Relaxed structures: Zr4TaC5

In Zr4TaC5, every Zr atom was replaced by Ti or Nb. Each began in the structure of Zr4TaC5, and the atoms and the lattice relaxed within its symmetry.

Zr4TaC5 (I4/m), relaxed in BEEF-vdW (VASP):
{"group": "I4/m", "cell": {"a": 7.366, "c": 4.659}, "sites": [["C", "2b", 0, 0, 0.5], ["C", "8h", 0.0978, 0.7072, 0], ["Ta", "2a", 0, 0, 0], ["Zr", "8h", 0.0993, 0.7004, 0.5]]}

Zr4TaC5 (I4/m), relaxed in HSE06 (our DFT code):
{"group": "I4/m", "cell": {"a": 7.328, "c": 4.635}, "sites": [["C", "2b", 0, 0, 0.5], ["C", "8h", 0.0976, 0.7075, 0], ["Ta", "2a", 0, 0, 0], ["Zr", "8h", 0.0994, 0.7004, 0.5]]}

Zr4TaC5 (I4/m), relaxed in HSEsol+SOC (our DFT code):
{"group": "I4/m", "cell": {"a": 7.289, "c": 4.61}, "sites": [["C", "2b", 0, 0, 0.5], ["C", "8h", 0.0976, 0.7075, 0], ["Ta", "2a", 0, 0, 0], ["Zr", "8h", 0.0993, 0.7004, 0.5]]}

Ti4TaC5 (I4/m), relaxed in PBEsol (our DFT code):
{"group": "I4/m", "cell": {"a": 6.838, "c": 4.33}, "sites": [["C", "2b", 0, 0, 0.5], ["C", "8h", 0.1004, 0.6979, 0], ["Ta", "2a", 0, 0, 0], ["Ti", "8h", 0.0993, 0.6988, 0.5]]}

Ti4TaC5 (I4/m), relaxed in BEEF-vdW (VASP):
{"group": "I4/m", "cell": {"a": 6.903, "c": 4.37}, "sites": [["C", "2b", 0, 0, 0.5], ["C", "8h", 0.1003, 0.6981, 0], ["Ta", "2a", 0, 0, 0], ["Ti", "8h", 0.0992, 0.6987, 0.5]]}

Ti4TaC5 (I4/m), relaxed in HSE06 (our DFT code):
{"group": "I4/m", "cell": {"a": 6.855, "c": 4.34}, "sites": [["C", "2b", 0, 0, 0.5], ["C", "8h", 0.1003, 0.6978, 0], ["Ta", "2a", 0, 0, 0], ["Ti", "8h", 0.0992, 0.6986, 0.5]]}

Ti4TaC5 (I4/m), relaxed in HSEsol+SOC (our DFT code):
{"group": "I4/m", "cell": {"a": 6.815, "c": 4.314}, "sites": [["C", "2b", 0, 0, 0.5], ["C", "8h", 0.1004, 0.6977, 0], ["Ta", "2a", 0, 0, 0], ["Ti", "8h", 0.0993, 0.6987, 0.5]]}

Nb4TaC5 (I4/m), relaxed in BEEF-vdW (VASP):
{"group": "I4/m", "cell": {"a": 7.091, "c": 4.482}, "sites": [["C", "2b", 0, 0, 0.5], ["C", "8h", 0.0991, 0.7018, 0], ["Nb", "8h", 0.0989, 0.6999, 0.5], ["Ta", "2a", 0, 0, 0]]}

Nb4TaC5 (I4/m), relaxed in HSEsol+SOC (our DFT code):
{"group": "I4/m", "cell": {"a": 7.005, "c": 4.432}, "sites": [["C", "2b", 0, 0, 0.5], ["C", "8h", 0.0991, 0.7016, 0], ["Nb", "8h", 0.0989, 0.7001, 0.5], ["Ta", "2a", 0, 0, 0]]}

Ti4TaC5 (I4/m), held on the lattice of Zr4TaC5, relaxed in r2SCAN (our DFT code):
{"group": "I4/m", "cell": {"a": 7.359, "c": 4.655}, "sites": [["C", "2b", 0, 0, 0.5], ["C", "8h", 0.0971, 0.7016, 0], ["Ta", "2a", 0, 0, 0], ["Ti", "8h", 0.0977, 0.6977, 0.5]]}

Ti4TaC5 (I4/m), held on the lattice of Zr4TaC5, relaxed in PBEsol (our DFT code):
{"group": "I4/m", "cell": {"a": 7.3, "c": 4.617}, "sites": [["C", "2b", 0, 0, 0.5], ["C", "8h", 0.0979, 0.7011, 0], ["Ta", "2a", 0, 0, 0], ["Ti", "8h", 0.0982, 0.6982, 0.5]]}

Ti4TaC5 (I4/m), held on the lattice of Zr4TaC5, relaxed in BEEF-vdW (VASP):
{"group": "I4/m", "cell": {"a": 7.366, "c": 4.659}, "sites": [["C", "2b", 0, 0, 0.5], ["C", "8h", 0.0977, 0.7011, 0], ["Ta", "2a", 0, 0, 0], ["Ti", "8h", 0.0979, 0.698, 0.5]]}

Ti4TaC5 (I4/m), held on the lattice of Zr4TaC5, relaxed in HSEsol+SOC (our DFT code):
{"group": "I4/m", "cell": {"a": 7.289, "c": 4.611}, "sites": [["C", "2b", 0, 0, 0.5], ["C", "8h", 0.0976, 0.7003, 0], ["Ta", "2a", 0, 0, 0], ["Ti", "8h", 0.0974, 0.6977, 0.5]]}
